Relaxed structures: TiAu

In TiAu, one Au atom in 16 was replaced by Pd, Ag or Cd. All runs used one cell of 32 atoms, in which the atoms and the lattice relaxed.

TiAu (P4/nmm), relaxed in HSE06:
{"group": "P4/nmm", "origin": 2, "cell": {"a": 3.289, "c": 6.176}, "sites": [["Au", "2c", 0.25, 0.25, 0.6388], ["Ti", "2c", 0.25, 0.25, 0.1335]]}

Pd substituting for Au in TiAu (P4/nmm), 1 in 16, relaxed in r2SCAN:
{"group": "I4mm", "cell": {"a": 9.391, "c": 12.164}, "sites": [["Au", "2a", 0, 0, 0.6943], ["Au", "4b", 0, 0.5, 0.1956], ["Au", "8c", 0.2491, 0.2491, 0.1947], ["Au", "8d", 0, 0.2487, 0.0556], ["Au", "8d", 0, 0.251, 0.5553], ["Pd", "2a", 0, 0, 0.197], ["Ti", "2a", 0, 0, 0.4442], ["Ti", "2a", 0, 0, 0.9435], ["Ti", "4b", 0, 0.5, 0.442], ["Ti", "8c", 0.2498, 0.2498, 0.943], ["Ti", "8d", 0, 0.2458, 0.3061], ["Ti", "8d", 0, 0.2497, 0.8068]]}

Pd substituting for Au in TiAu (P4/nmm), 1 in 16, relaxed in PBEsol:
{"group": "I4mm", "cell": {"a": 9.335, "c": 12.015}, "sites": [["Au", "2a", 0, 0, 0.6942], ["Au", "4b", 0, 0.5, 0.1953], ["Au", "8c", 0.2492, 0.2492, 0.1944], ["Au", "8d", 0, 0.2489, 0.0559], ["Au", "8d", 0, 0.2508, 0.5556], ["Pd", "2a", 0, 0, 0.1963], ["Ti", "2a", 0, 0, 0.4437], ["Ti", "2a", 0, 0, 0.9436], ["Ti", "4b", 0, 0.5, 0.4417], ["Ti", "8c", 0.2499, 0.2499, 0.9427], ["Ti", "8d", 0, 0.2459, 0.3063], ["Ti", "8d", 0, 0.2497, 0.8072]]}

Pd substituting for Au in TiAu (P4/nmm), 1 in 16, relaxed in HSE06:
{"group": "I4mm", "cell": {"a": 9.293, "c": 12.332}, "sites": [["Au", "2a", 0, 0, 0.6937], ["Au", "4b", 0, 0.5, 0.1951], ["Au", "8c", 0.2493, 0.2493, 0.1942], ["Au", "8d", 0, 0.2489, 0.0561], ["Au", "8d", 0, 0.2511, 0.5558], ["Pd", "2a", 0, 0, 0.1974], ["Ti", "2a", 0, 0, 0.4434], ["Ti", "2a", 0, 0, 0.9423], ["Ti", "4b", 0, 0.5, 0.4408], ["Ti", "8c", 0.2498, 0.2498, 0.9419], ["Ti", "8d", 0, 0.2456, 0.3071], ["Ti", "8d", 0, 0.2497, 0.8078]]}

Ag substituting for Au in TiAu (P4/nmm), 1 in 16, relaxed in r2SCAN:
{"group": "I4mm", "cell": {"a": 9.388, "c": 12.217}, "sites": [["Ag", "2a", 0, 0, 0.1898], ["Au", "2a", 0, 0, 0.6946], ["Au", "4b", 0, 0.5, 0.1945], ["Au", "8c", 0.2483, 0.2483, 0.1951], ["Au", "8d", 0, 0.2491, 0.055], ["Au", "8d", 0, 0.2501, 0.5558], ["Ti", "2a", 0, 0, 0.4432], ["Ti", "2a", 0, 0, 0.9405], ["Ti", "4b", 0, 0.5, 0.4429], ["Ti", "8c", 0.2499, 0.2499, 0.9431], ["Ti", "8d", 0, 0.2502, 0.8069], ["Ti", "8d", 0, 0.2509, 0.3084]]}

Ag substituting for Au in TiAu (P4/nmm), 1 in 16, relaxed in PBEsol:
{"group": "I4mm", "cell": {"a": 9.334, "c": 12.062}, "sites": [["Ag", "2a", 0, 0, 0.1898], ["Au", "2a", 0, 0, 0.6944], ["Au", "4b", 0, 0.5, 0.1943], ["Au", "8c", 0.2486, 0.2486, 0.1948], ["Au", "8d", 0, 0.2492, 0.0553], ["Au", "8d", 0, 0.2501, 0.556], ["Ti", "2a", 0, 0, 0.4429], ["Ti", "2a", 0, 0, 0.9406], ["Ti", "4b", 0, 0.5, 0.4426], ["Ti", "8c", 0.25, 0.25, 0.9429], ["Ti", "8d", 0, 0.2502, 0.8072], ["Ti", "8d", 0, 0.2506, 0.3084]]}

Ag substituting for Au in TiAu (P4/nmm), 1 in 16, relaxed in HSE06:
{"group": "I4mm", "cell": {"a": 9.289, "c": 12.391}, "sites": [["Ag", "2a", 0, 0, 0.1894], ["Au", "2a", 0, 0, 0.6943], ["Au", "4b", 0, 0.5, 0.1943], ["Au", "8c", 0.2485, 0.2485, 0.1947], ["Au", "8d", 0, 0.2495, 0.0553], ["Au", "8d", 0, 0.2502, 0.5561], ["Ti", "2a", 0, 0, 0.4424], ["Ti", "2a", 0, 0, 0.9398], ["Ti", "4b", 0, 0.5, 0.4418], ["Ti", "8c", 0.2499, 0.2499, 0.9421], ["Ti", "8d", 0, 0.2502, 0.808], ["Ti", "8d", 0, 0.2509, 0.3094]]}

Cd substituting for Au in TiAu (P4/nmm), 1 in 16, relaxed in r2SCAN:
{"group": "I4mm", "cell": {"a": 9.392, "c": 12.262}, "sites": [["Au", "2a", 0, 0, 0.6946], ["Au", "4b", 0, 0.5, 0.1935], ["Au", "8c", 0.2481, 0.2481, 0.1954], ["Au", "8d", 0, 0.2491, 0.0548], ["Au", "8d", 0, 0.2492, 0.5558], ["Cd", "2a", 0, 0, 0.1876], ["Ti", "2a", 0, 0, 0.4415], ["Ti", "2a", 0, 0, 0.9378], ["Ti", "4b", 0, 0.5, 0.4438], ["Ti", "8c", 0.2497, 0.2497, 0.9433], ["Ti", "8d", 0, 0.2505, 0.8068], ["Ti", "8d", 0, 0.2553, 0.31]]}

Cd substituting for Au in TiAu (P4/nmm), 1 in 16, relaxed in PBEsol:
{"group": "I4mm", "cell": {"a": 9.341, "c": 12.101}, "sites": [["Au", "2a", 0, 0, 0.6943], ["Au", "4b", 0, 0.5, 0.1932], ["Au", "8c", 0.2485, 0.2485, 0.195], ["Au", "8d", 0, 0.2492, 0.0551], ["Au", "8d", 0, 0.2492, 0.5561], ["Cd", "2a", 0, 0, 0.188], ["Ti", "2a", 0, 0, 0.4416], ["Ti", "2a", 0, 0, 0.9377], ["Ti", "4b", 0, 0.5, 0.4435], ["Ti", "8c", 0.2497, 0.2497, 0.9431], ["Ti", "8d", 0, 0.2505, 0.807], ["Ti", "8d", 0, 0.2549, 0.31]]}

Cd substituting for Au in TiAu (P4/nmm), 1 in 16, relaxed in HSE06:
{"group": "I4mm", "cell": {"a": 9.286, "c": 12.452}, "sites": [["Au", "2a", 0, 0, 0.6946], ["Au", "4b", 0, 0.5, 0.1933], ["Au", "8c", 0.2484, 0.2484, 0.195], ["Au", "8d", 0, 0.2492, 0.5561], ["Au", "8d", 0, 0.2497, 0.055], ["Cd", "2a", 0, 0, 0.1865], ["Ti", "2a", 0, 0, 0.4405], ["Ti", "2a", 0, 0, 0.9372], ["Ti", "4b", 0, 0.5, 0.4426], ["Ti", "8c", 0.2498, 0.2498, 0.942], ["Ti", "8d", 0, 0.2506, 0.8081], ["Ti", "8d", 0, 0.2552, 0.311]]}
